Relaxed structures: RhNiP

In RhNiP, one Ni atom in 8 was replaced by Al, Cu or Au. All runs used one cell of 24 atoms, in which the atoms and the lattice relaxed.

RhNiP (P4/nmm), relaxed in r2SCAN:
{"group": "P4/nmm", "origin": 2, "cell": {"a": 3.491, "c": 5.831}, "sites": [["Ni", "2a", 0.25, 0.75, 0], ["P", "2c", 0.25, 0.25, 0.7531], ["Rh", "2c", 0.25, 0.25, 0.3683]]}

RhNiP (P4/nmm), relaxed in r2SCAN+rVV10:
{"group": "P4/nmm", "origin": 2, "cell": {"a": 3.479, "c": 5.823}, "sites": [["Ni", "2a", 0.25, 0.75, 0], ["P", "2c", 0.25, 0.25, 0.7529], ["Rh", "2c", 0.25, 0.25, 0.368]]}

RhNiP (P4/nmm), relaxed in HSE06:
{"group": "P4/nmm", "origin": 2, "cell": {"a": 3.463, "c": 5.818}, "sites": [["Ni", "2a", 0.25, 0.75, 0], ["P", "2c", 0.25, 0.25, 0.7518], ["Rh", "2c", 0.25, 0.25, 0.3689]]}

Al substituting for Ni in RhNiP (P4/nmm), 1 in 8, relaxed in r2SCAN:
{"group": "I-4m2", "cell": {"a": 7.005, "c": 11.812}, "sites": [["Al", "2a", 0, 0, 0], ["Ni", "2b", 0, 0, 0.5], ["Ni", "4f", 0, 0.5, 0.5035], ["Ni", "8g", 0.2455, 0.2455, 0], ["P", "8i", 0, 0.2499, 0.6246], ["P", "8i", 0, 0.2681, 0.1284], ["Rh", "8i", 0, 0.2463, 0.3161], ["Rh", "8i", 0, 0.2504, 0.8175]]}

Al substituting for Ni in RhNiP (P4/nmm), 1 in 8, relaxed in PBEsol:
{"group": "I-4m2", "cell": {"a": 6.954, "c": 11.818}, "sites": [["Al", "2a", 0, 0, 0], ["Ni", "2b", 0, 0, 0.5], ["Ni", "4f", 0, 0.5, 0.5036], ["Ni", "8g", 0.2457, 0.2457, 0], ["P", "8i", 0, 0.25, 0.6252], ["P", "8i", 0, 0.2685, 0.1289], ["Rh", "8i", 0, 0.2454, 0.3162], ["Rh", "8i", 0, 0.2501, 0.8176]]}

Al substituting for Ni in RhNiP (P4/nmm), 1 in 8, relaxed in r2SCAN+rVV10:
{"group": "I-4m2", "cell": {"a": 6.98, "c": 11.798}, "sites": [["Al", "2a", 0, 0, 0], ["Ni", "2b", 0, 0, 0.5], ["Ni", "4f", 0, 0.5, 0.5034], ["Ni", "8g", 0.2456, 0.2456, 0], ["P", "8i", 0, 0.2499, 0.6247], ["P", "8i", 0, 0.2679, 0.1285], ["Rh", "8i", 0, 0.2461, 0.3162], ["Rh", "8i", 0, 0.2503, 0.8177]]}

Al substituting for Ni in RhNiP (P4/nmm), 1 in 8, relaxed in HSE06:
{"group": "I-4m2", "cell": {"a": 6.944, "c": 11.82}, "sites": [["Al", "2a", 0, 0, 0], ["Ni", "2b", 0, 0, 0.5], ["Ni", "4f", 0, 0.5, 0.5029], ["Ni", "8g", 0.2449, 0.2449, 0], ["P", "8i", 0, 0.2502, 0.6255], ["P", "8i", 0, 0.2689, 0.1295], ["Rh", "8i", 0, 0.2459, 0.3154], ["Rh", "8i", 0, 0.2512, 0.817]]}

Cu substituting for Ni in RhNiP (P4/nmm), 1 in 8, relaxed in r2SCAN:
{"group": "I-4m2", "cell": {"a": 6.992, "c": 11.714}, "sites": [["Cu", "2a", 0, 0, 0], ["Ni", "2b", 0, 0, 0.5], ["Ni", "4f", 0, 0.5, 0.5021], ["Ni", "8g", 0.2479, 0.2479, 0], ["P", "8i", 0, 0.2507, 0.6236], ["P", "8i", 0, 0.2581, 0.1263], ["Rh", "8i", 0, 0.2479, 0.8154], ["Rh", "8i", 0, 0.2505, 0.3171]]}

Cu substituting for Ni in RhNiP (P4/nmm), 1 in 8, relaxed in PBEsol:
{"group": "I-4m2", "cell": {"a": 6.939, "c": 11.721}, "sites": [["Cu", "2a", 0, 0, 0], ["Ni", "2b", 0, 0, 0.5], ["Ni", "4f", 0, 0.5, 0.5019], ["Ni", "8g", 0.248, 0.248, 0], ["P", "8i", 0, 0.2507, 0.6242], ["P", "8i", 0, 0.2578, 0.1267], ["Rh", "8i", 0, 0.2478, 0.8158], ["Rh", "8i", 0, 0.2499, 0.3172]]}

Cu substituting for Ni in RhNiP (P4/nmm), 1 in 8, relaxed in r2SCAN+rVV10:
{"group": "I-4m2", "cell": {"a": 6.966, "c": 11.697}, "sites": [["Cu", "2a", 0, 0, 0], ["Ni", "2b", 0, 0, 0.5], ["Ni", "4f", 0, 0.5, 0.502], ["Ni", "8g", 0.2479, 0.2479, 0], ["P", "8i", 0, 0.2507, 0.6237], ["P", "8i", 0, 0.2579, 0.1263], ["Rh", "8i", 0, 0.2479, 0.8157], ["Rh", "8i", 0, 0.2502, 0.3173]]}

Cu substituting for Ni in RhNiP (P4/nmm), 1 in 8, relaxed in HSE06:
{"group": "I-4m2", "cell": {"a": 6.938, "c": 11.695}, "sites": [["Cu", "2a", 0, 0, 0], ["Ni", "2b", 0, 0, 0.5], ["Ni", "4f", 0, 0.5, 0.5021], ["Ni", "8g", 0.2478, 0.2478, 0], ["P", "8i", 0, 0.2509, 0.6244], ["P", "8i", 0, 0.259, 0.1271], ["Rh", "8i", 0, 0.2482, 0.8151], ["Rh", "8i", 0, 0.2504, 0.3168]]}

Au substituting for Ni in RhNiP (P4/nmm), 1 in 8, relaxed in r2SCAN:
{"group": "I-4m2", "cell": {"a": 7.073, "c": 11.794}, "sites": [["Au", "2a", 0, 0, 0], ["Ni", "2b", 0, 0, 0.5], ["Ni", "4f", 0, 0.5, 0.5037], ["Ni", "8g", 0.2446, 0.2446, 0.5], ["P", "8i", 0, 0.2503, 0.6241], ["P", "8i", 0, 0.2711, 0.1277], ["Rh", "8i", 0, 0.2504, 0.316], ["Rh", "8i", 0, 0.2537, 0.8133]]}

Au substituting for Ni in RhNiP (P4/nmm), 1 in 8, relaxed in PBEsol:
{"group": "I-4m2", "cell": {"a": 7.015, "c": 11.799}, "sites": [["Au", "2a", 0, 0, 0], ["Ni", "2b", 0, 0, 0.5], ["Ni", "4f", 0, 0.5, 0.5036], ["Ni", "8g", 0.2446, 0.2446, 0.5], ["P", "8i", 0, 0.2502, 0.6248], ["P", "8i", 0, 0.2708, 0.1282], ["Rh", "8i", 0, 0.2491, 0.3161], ["Rh", "8i", 0, 0.2534, 0.8139]]}

Au substituting for Ni in RhNiP (P4/nmm), 1 in 8, relaxed in r2SCAN+rVV10:
{"group": "I-4m2", "cell": {"a": 7.045, "c": 11.778}, "sites": [["Au", "2a", 0, 0, 0], ["Ni", "2b", 0, 0, 0.5], ["Ni", "4f", 0, 0.5, 0.5036], ["Ni", "8g", 0.2446, 0.2446, 0.5], ["P", "8i", 0, 0.2503, 0.6242], ["P", "8i", 0, 0.2708, 0.1278], ["Rh", "8i", 0, 0.2499, 0.3161], ["Rh", "8i", 0, 0.2535, 0.8136]]}

Au substituting for Ni in RhNiP (P4/nmm), 1 in 8, relaxed in HSE06:
{"group": "I-4m2", "cell": {"a": 7.017, "c": 11.766}, "sites": [["Au", "2a", 0, 0, 0], ["Ni", "2b", 0, 0, 0.5], ["Ni", "4f", 0, 0.5, 0.5034], ["Ni", "8g", 0.2445, 0.2445, 0.5], ["P", "8i", 0, 0.2503, 0.625], ["P", "8i", 0, 0.271, 0.1283], ["Rh", "8i", 0, 0.2505, 0.3156], ["Rh", "8i", 0, 0.2534, 0.8132]]}
